Relaxed structures: WTiSiC3

In WTiSiC3, every W atom was replaced by V, Cr, Mo or Ta. Each began in the structure of WTiSiC3, and the atoms and the lattice relaxed within its symmetry.

WTiSiC3 (P3m1), relaxed in optB88-vdW (VASP):
{"group": "P3m1", "cell": {"a": 3.188, "c": 8.357}, "sites": [["C", "1a", 0, 0, 0.98], ["C", "1b", "1/3", "2/3", 0.329], ["C", "1c", "2/3", "1/3", 0.6805], ["Si", "1a", 0, 0, 0.7548], ["Ti", "1b", "1/3", "2/3", 0.0766], ["W", "1c", "2/3", "1/3", 0.429]]}

WTiSiC3 (P3m1), relaxed in vdW-DF2 (VASP):
{"group": "P3m1", "cell": {"a": 3.241, "c": 8.483}, "sites": [["C", "1a", 0, 0, 0.98], ["C", "1b", "1/3", "2/3", 0.3293], ["C", "1c", "2/3", "1/3", 0.6812], ["Si", "1a", 0, 0, 0.7556], ["Ti", "1b", "1/3", "2/3", 0.0758], ["W", "1c", "2/3", "1/3", 0.4281]]}

WTiSiC3 (P3m1), relaxed in HISS (our DFT code):
{"group": "P3m1", "cell": {"a": 3.157, "c": 8.241}, "sites": [["C", "1a", 0, 0, 0.9801], ["C", "1b", "1/3", "2/3", 0.3313], ["C", "1c", "2/3", "1/3", 0.6803], ["Si", "1a", 0, 0, 0.754], ["Ti", "1b", "1/3", "2/3", 0.076], ["W", "1c", "2/3", "1/3", 0.4283]]}

VTiSiC3 (P3m1), relaxed in PBEsol (our DFT code):
{"group": "P3m1", "cell": {"a": 3.145, "c": 7.997}, "sites": [["C", "1a", 0, 0, 0.9806], ["C", "1b", "1/3", "2/3", 0.3464], ["C", "1c", "2/3", "1/3", 0.6711], ["Si", "1a", 0, 0, 0.7446], ["Ti", "1b", "1/3", "2/3", 0.0845], ["V", "1c", "2/3", "1/3", 0.4228]]}

VTiSiC3 (P3m1), relaxed in vdW-DF2 (VASP):
{"group": "P3m1", "cell": {"a": 3.22, "c": 8.195}, "sites": [["C", "1a", 0, 0, 0.9803], ["C", "1b", "1/3", "2/3", 0.345], ["C", "1c", "2/3", "1/3", 0.6732], ["Si", "1a", 0, 0, 0.7462], ["Ti", "1b", "1/3", "2/3", 0.0829], ["V", "1c", "2/3", "1/3", 0.4223]]}

VTiSiC3 (P3m1), relaxed in HISS (our DFT code):
{"group": "P3m1", "cell": {"a": 3.136, "c": 7.966}, "sites": [["C", "1a", 0, 0, 0.9808], ["C", "1b", "1/3", "2/3", 0.3468], ["C", "1c", "2/3", "1/3", 0.6721], ["Si", "1a", 0, 0, 0.745], ["Ti", "1b", "1/3", "2/3", 0.0822], ["V", "1c", "2/3", "1/3", 0.4231]]}

VTiSiC3 (P3m1), relaxed in HSE06 (our DFT code):
{"group": "P3m1", "cell": {"a": 3.148, "c": 7.996}, "sites": [["C", "1a", 0, 0, 0.9809], ["C", "1b", "1/3", "2/3", 0.347], ["C", "1c", "2/3", "1/3", 0.6716], ["Si", "1a", 0, 0, 0.7448], ["Ti", "1b", "1/3", "2/3", 0.0829], ["V", "1c", "2/3", "1/3", 0.4229]]}

CrTiSiC3 (P3m1), spin-polarized, relaxed in vdW-DF2 (VASP):
{"group": "P3m1", "cell": {"a": 3.22, "c": 8.127}, "sites": [["C", "1a", 0, 0, 0.982], ["C", "1b", "1/3", "2/3", 0.3475], ["C", "1c", "2/3", "1/3", 0.6733], ["Cr", "1c", "2/3", "1/3", 0.4202], ["Si", "1a", 0, 0, 0.7435], ["Ti", "1b", "1/3", "2/3", 0.0835]]}

CrTiSiC3 (P3m1), spin-polarized, relaxed in HISS (our DFT code):
{"group": "P3m1", "cell": {"a": 3.156, "c": 7.986}, "sites": [["C", "1a", 0, 0, 0.9837], ["C", "1b", "1/3", "2/3", 0.3397], ["C", "1c", "2/3", "1/3", 0.6758], ["Cr", "1c", "2/3", "1/3", 0.4249], ["Si", "1a", 0, 0, 0.7459], ["Ti", "1b", "1/3", "2/3", 0.0801]]}

MoTiSiC3 (P3m1), relaxed in vdW-DF2 (VASP):
{"group": "P3m1", "cell": {"a": 3.241, "c": 8.47}, "sites": [["C", "1a", 0, 0, 0.9805], ["C", "1b", "1/3", "2/3", 0.3294], ["C", "1c", "2/3", "1/3", 0.6822], ["Mo", "1c", "2/3", "1/3", 0.4274], ["Si", "1a", 0, 0, 0.7543], ["Ti", "1b", "1/3", "2/3", 0.0763]]}

MoTiSiC3 (P3m1), relaxed in HISS (our DFT code):
{"group": "P3m1", "cell": {"a": 3.151, "c": 8.226}, "sites": [["C", "1a", 0, 0, 0.9805], ["C", "1b", "1/3", "2/3", 0.3313], ["C", "1c", "2/3", "1/3", 0.6807], ["Mo", "1c", "2/3", "1/3", 0.4282], ["Si", "1a", 0, 0, 0.7529], ["Ti", "1b", "1/3", "2/3", 0.0764]]}

TaTiSiC3 (P3m1), relaxed in PBEsol (our DFT code):
{"group": "P3m1", "cell": {"a": 3.231, "c": 8.239}, "sites": [["C", "1a", 0, 0, 0.983], ["C", "1b", "1/3", "2/3", 0.3296], ["C", "1c", "2/3", "1/3", 0.6825], ["Si", "1a", 0, 0, 0.7537], ["Ta", "1c", "2/3", "1/3", 0.4248], ["Ti", "1b", "1/3", "2/3", 0.0763]]}

TaTiSiC3 (P3m1), relaxed in optB88-vdW (VASP):
{"group": "P3m1", "cell": {"a": 3.257, "c": 8.313}, "sites": [["C", "1a", 0, 0, 0.9828], ["C", "1b", "1/3", "2/3", 0.3295], ["C", "1c", "2/3", "1/3", 0.6827], ["Si", "1a", 0, 0, 0.7544], ["Ta", "1c", "2/3", "1/3", 0.4244], ["Ti", "1b", "1/3", "2/3", 0.0762]]}

TaTiSiC3 (P3m1), relaxed in vdW-DF2 (VASP):
{"group": "P3m1", "cell": {"a": 3.311, "c": 8.439}, "sites": [["C", "1a", 0, 0, 0.9827], ["C", "1b", "1/3", "2/3", 0.3303], ["C", "1c", "2/3", "1/3", 0.6824], ["Si", "1a", 0, 0, 0.7556], ["Ta", "1c", "2/3", "1/3", 0.4235], ["Ti", "1b", "1/3", "2/3", 0.0756]]}

TaTiSiC3 (P3m1), relaxed in HISS (our DFT code):
{"group": "P3m1", "cell": {"a": 3.231, "c": 8.21}, "sites": [["C", "1a", 0, 0, 0.9838], ["C", "1b", "1/3", "2/3", 0.33], ["C", "1c", "2/3", "1/3", 0.6834], ["Si", "1a", 0, 0, 0.7544], ["Ta", "1c", "2/3", "1/3", 0.4236], ["Ti", "1b", "1/3", "2/3", 0.0748]]}

TaTiSiC3 (P3m1), relaxed in HSE06 (our DFT code):
{"group": "P3m1", "cell": {"a": 3.24, "c": 8.242}, "sites": [["C", "1a", 0, 0, 0.9837], ["C", "1b", "1/3", "2/3", 0.3298], ["C", "1c", "2/3", "1/3", 0.6831], ["Si", "1a", 0, 0, 0.7541], ["Ta", "1c", "2/3", "1/3", 0.4239], ["Ti", "1b", "1/3", "2/3", 0.0753]]}

CrTiSiC3 (P3m1), held on the lattice of WTiSiC3, spin-polarized, relaxed in vdW-DF2 (VASP):
{"group": "P3m1", "cell": {"a": 3.241, "c": 8.483}, "sites": [["C", "1a", 0, 0, 0.9812], ["C", "1b", "1/3", "2/3", 0.3444], ["C", "1c", "2/3", "1/3", 0.6749], ["Cr", "1c", "2/3", "1/3", 0.423], ["Si", "1a", 0, 0, 0.7445], ["Ti", "1b", "1/3", "2/3", 0.082]]}

CrTiSiC3 (P3m1), held on the lattice of WTiSiC3, spin-polarized, relaxed in HISS (our DFT code):
{"group": "P3m1", "cell": {"a": 3.157, "c": 8.24}, "sites": [["C", "1a", 0, 0, 0.9823], ["C", "1b", "1/3", "2/3", 0.3381], ["C", "1c", "2/3", "1/3", 0.6769], ["Cr", "1c", "2/3", "1/3", 0.4265], ["Si", "1a", 0, 0, 0.7466], ["Ti", "1b", "1/3", "2/3", 0.0797]]}
